Monoclinic Fe3CoPdNi from first principles

The starting structure is that of NiFe (P4/mmm), with 1/3 of the Ni replaced by Pd and 1/3 of the Ni replaced by Co in one ordered arrangement.

Method
The DFT code relaxed the cell in PBEsol, with the DFT code's soft PAW datasets, plane waves to 420 eV, Gaussian smearing of 0.1 eV. That geometry also served for r2SCAN. A copy was also relaxed with the machine-learned potential PET-OMat-S.

Computing times, on virtual CPUs of a shared Intel Xeon (Granite Rapids) server
Method | k-points | One run
PBEsol | 12×12×8 | 87 s on 16 CPUs
r2SCAN | 12×12×8 | 3.2 min on 6 CPUs
PET-OMat-S | n/a | under 1 s on 1 CPU
One run is the wall time to compute the 6-atom cell from scratch, at fixed geometry with those k-points, plus any analysis of its bands, orbitals and charges, which differs between methods.

The density of states is a broadened average over interpolated bands, and can be 20% or more from the value at the Fermi level itself. Bulk Fe3CoPdNi was computed with parallel spins. At its relaxed geometry under PBEsol, the lower of two antiparallel starts ends about 40 meV per magnetic atom higher, and no other order was tried.

Properties
Property | PBEsol | PET-OMat-S | r2SCAN
Formation energy (eV/atom) | 0.022 | 0.002 | n/a
Spin moment per atom (μB) | 1.73 | n/a | 1.87
Volume per atom (Å³) | 11.63 | 12.15 | n/a
Bulk modulus (GPa) | n/a | 154 | n/a
Density of states at E_F (states/eV per atom) | 0.84 | n/a | 0.75

It has no band gap in PBEsol, and the states at the Fermi level are mainly Fe d and Co d.

Stability
At 0 K, PET-OMat-S finds no imaginary vibration in a supercell of 48 atoms. In PBEsol it is unstable against its elements.

Structure
The crystal is monoclinic (Cm). Its primitive cell in extended XYZ format, in Å:
6
Lattice="3.991 -1.8029 0.0158 3.991 1.8029 0.0158 -1.5535 0 4.8431" pbc="T T T"
Fe 6.438 0 4.797
Fe 1.624 0 3.242
Fe 4.794 0 1.71
Co 3.992 0 4.031
Ni -0.743 0 2.436
Pd 2.404 0 0.829